Relaxed structures: Ti5Mo5Ge3Si3

One point defect at a time was put into Ti5Mo5Ge3Si3: Si vacancy (next to 1 Ge, 5 Mo and 3 Ti); Mo-on-Ti antisite (next to 3 Ge, 1 Mo and 2 Si); Ti-on-Mo antisite (4-fold site). The perfect cell has 32 atoms. Its lattice was held, and the atoms relaxed.

Ti5Mo5Ge3Si3 (Cm), relaxed in r2SCAN:
{"group": "Cm", "cell": {"a": 9.103, "b": 9.089, "c": 7.369, "beta": 127.72}, "sites": [["Ge", "2a", 0.3693, 0.5, 0.0093], ["Ge", "4b", 0.0017, 0.2491, 0.4989], ["Mo", "2a", 0.479, 0, 0.2893], ["Mo", "4b", 0.2489, 0.2474, 0.0005], ["Mo", "4b", 0.3524, 0.3349, 0.6999], ["Si", "2a", 0.1302, 0, 0.9993], ["Si", "4b", 0.4986, 0.1323, 0.9948], ["Ti", "2a", 0.0132, 0.5, 0.6925], ["Ti", "2a", 0.1872, 0, 0.7011], ["Ti", "2a", 0.3077, 0.5, 0.3087], ["Ti", "4b", 0.155, 0.1672, 0.3059]]}

Ti5Mo5Ge3Si3 (Cm), relaxed in PBEsol:
{"group": "Cm", "cell": {"a": 9.054, "b": 9.049, "c": 7.321, "beta": 127.77}, "sites": [["Ge", "2a", 0.3689, 0.5, 0.01], ["Ge", "4b", 0.0013, 0.2491, 0.4985], ["Mo", "2a", 0.4806, 0, 0.2911], ["Mo", "4b", 0.249, 0.2473, 0], ["Mo", "4b", 0.3516, 0.3358, 0.6992], ["Si", "2a", 0.1312, 0, 0.9998], ["Si", "4b", 0.4988, 0.1327, 0.995], ["Ti", "2a", 0.0133, 0.5, 0.6924], ["Ti", "2a", 0.1869, 0, 0.7], ["Ti", "2a", 0.3081, 0.5, 0.3096], ["Ti", "4b", 0.1549, 0.1669, 0.3059]]}

A neutral Si vacancy (next to 1 Ge, 5 Mo and 3 Ti) in Ti5Mo5Ge3Si3 (Cm), 32-atom cell, relaxed in r2SCAN:
31
Lattice="0.0213 -4.5446 -5.8293 0.0213 4.5446 -5.8293 9.1033 0 -0.0336" pbc="T T T"
Ti 2.98 0 -10.007
Ti 6.135 0 -9.919
Ge 2.33 -2.273 -8.751
Ge 2.33 2.273 -8.751
Ti 1.391 0 -7.675
Ti 0.076 -3.056 -7.603
Ti 4.598 -1.525 -7.64
Ti 4.598 1.525 -7.64
Ti 0.076 3.056 -7.603
Mo 7.598 0 -7.515
Ge 3.3 0 -5.903
Si 4.572 -3.349 -5.809
Mo 2.261 -2.351 -5.839
Mo 6.838 -2.259 -5.845
Si 0.039 -1.211 -5.813
Si 5.742 0 -5.838
Si 0.039 1.211 -5.813
Mo 6.838 2.259 -5.845
Mo 2.261 2.351 -5.839
Si 4.572 3.349 -5.809
Mo 0.063 -3.047 -4.106
Mo 4.592 -1.503 -4.109
Ti 7.634 0 -4.115
Mo 4.592 1.503 -4.109
Mo 0.063 3.047 -4.106
Ti 1.514 0 -4.026
Ge 6.885 -2.263 -2.928
Ge 6.885 2.263 -2.928
Ti 5.996 0 -1.758
Mo 2.952 0 -1.605
Ge 8.036 0 -0.069

A neutral Si vacancy (next to 1 Ge, 5 Mo and 3 Ti) in Ti5Mo5Ge3Si3 (Cm), 32-atom cell, relaxed in PBEsol:
31
Lattice="0.0213 -4.5243 -5.7871 0.0213 4.5243 -5.7871 9.0538 0 -0.0334" pbc="T T T"
Ti 2.956 0 -9.934
Ti 6.106 0 -9.847
Ge 2.319 -2.263 -8.683
Ge 2.319 2.263 -8.683
Ti 0.08 -3.044 -7.551
Ti 4.575 -1.516 -7.582
Ti 1.38 0 -7.628
Ti 4.575 1.516 -7.582
Ti 0.08 3.044 -7.551
Mo 7.564 0 -7.476
Ge 3.272 0 -5.865
Si 4.548 -3.33 -5.766
Mo 2.248 -2.344 -5.796
Mo 6.803 -2.25 -5.8
Si 0.037 -1.21 -5.772
Si 5.718 0 -5.798
Si 0.037 1.21 -5.772
Mo 2.248 2.344 -5.796
Mo 6.803 2.25 -5.8
Si 4.548 3.33 -5.766
Mo 0.063 -3.04 -4.069
Mo 4.561 -1.487 -4.073
Ti 7.594 0 -4.08
Mo 4.561 1.487 -4.073
Mo 0.063 3.04 -4.069
Ti 1.507 0 -3.996
Ge 6.846 -2.253 -2.907
Ge 6.846 2.253 -2.907
Ti 5.963 0 -1.75
Mo 2.94 0 -1.604
Ge 7.99 0 -0.071

A neutral Mo-on-Ti antisite (next to 3 Ge, 1 Mo and 2 Si) in Ti5Mo5Ge3Si3 (Cm), 32-atom cell, relaxed in r2SCAN:
32
Lattice="0.0213 -4.5446 -5.8293 0.0213 4.5446 -5.8293 9.1033 0 -0.0336" pbc="T T T"
Ti 3.091 -0.006 -9.934
Ti 6.097 -0.003 -9.881
Ge 2.327 -2.269 -8.75
Ge 2.341 2.263 -8.746
Ti 0.048 -3.051 -7.619
Ti 4.598 -1.523 -7.628
Ti 1.421 -0.003 -7.639
Ti 4.601 1.525 -7.625
Mo 0.054 3.024 -7.576
Mo 7.627 0.008 -7.548
Mo 2.278 -2.296 -5.851
Mo 6.837 -2.25 -5.858
Ge 3.338 -0.001 -5.897
Si 5.766 0.004 -5.857
Mo 2.287 2.294 -5.867
Mo 6.839 2.254 -5.867
Si 4.58 -3.338 -5.81
Si 0.027 -1.207 -5.813
Si 0.032 1.198 -5.793
Si 4.584 3.341 -5.812
Si 1.216 4.543 -5.834
Mo 0.045 -3.019 -4.068
Mo 4.595 -1.488 -4.099
Ti 7.63 0.001 -4.122
Mo 4.587 1.49 -4.092
Mo 0.038 3.045 -4.079
Ti 1.523 -0.01 -4.039
Ge 6.857 -2.261 -2.935
Ge 6.861 2.262 -2.933
Ti 5.957 0.006 -1.818
Mo 3.061 0.003 -1.7
Ge 7.861 0.009 -0.059

A neutral Mo-on-Ti antisite (next to 3 Ge, 1 Mo and 2 Si) in Ti5Mo5Ge3Si3 (Cm), 32-atom cell, relaxed in PBEsol:
32
Lattice="0.0213 -4.5243 -5.7871 0.0213 4.5243 -5.7871 9.0538 0 -0.0334" pbc="T T T"
Ti 3.078 -0.006 -9.855
Ti 6.064 -0.004 -9.808
Ge 2.312 -2.258 -8.684
Ge 2.326 2.253 -8.683
Ti 0.046 -3.041 -7.564
Ti 4.572 -1.513 -7.572
Ti 1.413 -0.001 -7.588
Ti 4.575 1.515 -7.57
Mo 7.592 0.008 -7.503
Mo 0.05 3.011 -7.525
Ge 3.314 -0.001 -5.858
Si 4.558 -3.32 -5.769
Mo 2.269 -2.287 -5.806
Mo 6.803 -2.238 -5.814
Si 0.03 -1.206 -5.774
Si 5.741 0.005 -5.815
Mo 6.805 2.244 -5.823
Mo 2.277 2.285 -5.821
Si 4.561 3.321 -5.77
Si 1.216 4.523 -5.792
Si 0.034 1.197 -5.749
Mo 4.564 -1.474 -4.067
Ti 7.593 0 -4.085
Mo 4.557 1.476 -4.057
Mo 0.038 -3.012 -4.036
Ti 1.516 -0.01 -4.01
Mo 0.033 3.04 -4.044
Ge 6.815 -2.251 -2.914
Ge 6.821 2.252 -2.91
Ti 5.926 0.006 -1.808
Mo 3.049 0.003 -1.698
Ge 7.813 0.009 -0.062

A neutral Ti-on-Mo antisite (4-fold site) in Ti5Mo5Ge3Si3 (Cm), 32-atom cell, relaxed in r2SCAN:
32
Lattice="0.0213 -4.5446 -5.8293 0.0213 4.5446 -5.8293 9.1033 0 -0.0336" pbc="T T T"
Si 1.232 -0.005 -11.653
Ti 3.109 -0.021 -9.922
Ti 6.114 -0.002 -9.891
Ge 2.324 -2.265 -8.736
Ge 2.33 2.269 -8.744
Ti 0.035 -3.021 -7.61
Ti 4.608 -1.515 -7.632
Ti 1.419 0.003 -7.63
Ti 4.598 1.524 -7.623
Ti 0.046 3.022 -7.613
Mo 7.611 -0.001 -7.542
Mo 6.843 -2.246 -5.867
Ge 3.332 -0.013 -5.898
Mo 6.835 2.246 -5.854
Si 4.595 -3.348 -5.82
Ti 2.293 -2.304 -5.807
Si 0.04 -1.195 -5.812
Si 5.754 0.001 -5.846
Si 0.026 1.201 -5.804
Mo 2.287 2.291 -5.828
Si 4.588 3.347 -5.816
Mo 0.053 -3.041 -4.113
Mo 4.578 -1.506 -4.118
Ti 7.631 -0.002 -4.115
Mo 4.591 1.493 -4.104
Mo 0.03 3.05 -4.084
Ti 1.528 0.019 -4.044
Ge 6.857 -2.265 -2.941
Ge 6.858 2.262 -2.935
Ti 5.965 0.001 -1.819
Mo 3.042 0.024 -1.668
Ge 7.874 -0.004 -0.088

A neutral Ti-on-Mo antisite (4-fold site) in Ti5Mo5Ge3Si3 (Cm), 32-atom cell, relaxed in PBEsol:
32
Lattice="0.0213 -4.5243 -5.7871 0.0213 4.5243 -5.7871 9.0538 0 -0.0334" pbc="T T T"
Si 1.232 -0.003 -11.571
Ti 3.093 -0.017 -9.846
Ti 6.08 -0.002 -9.818
Ge 2.31 -2.254 -8.674
Ge 2.315 2.259 -8.676
Ti 0.036 -3.01 -7.556
Ti 4.58 -1.505 -7.577
Ti 1.41 0.002 -7.58
Ti 4.572 1.513 -7.568
Ti 0.044 3.011 -7.557
Mo 7.577 -0.001 -7.498
Ge 3.307 -0.014 -5.859
Si 4.569 -3.327 -5.779
Ti 2.282 -2.293 -5.765
Mo 6.808 -2.235 -5.82
Si 0.042 -1.196 -5.77
Si 5.73 0.001 -5.805
Si 0.028 1.199 -5.762
Mo 6.801 2.236 -5.809
Mo 2.277 2.282 -5.784
Si 4.564 3.328 -5.776
Mo 0.047 -3.034 -4.076
Mo 4.55 -1.492 -4.081
Ti 7.592 -0.003 -4.079
Mo 4.56 1.479 -4.07
Ti 1.521 0.015 -4.014
Mo 0.026 3.043 -4.05
Ge 6.818 -2.256 -2.917
Ge 6.818 2.252 -2.913
Ti 5.931 0.002 -1.812
Mo 3.032 0.023 -1.67
Ge 7.825 -0.003 -0.091
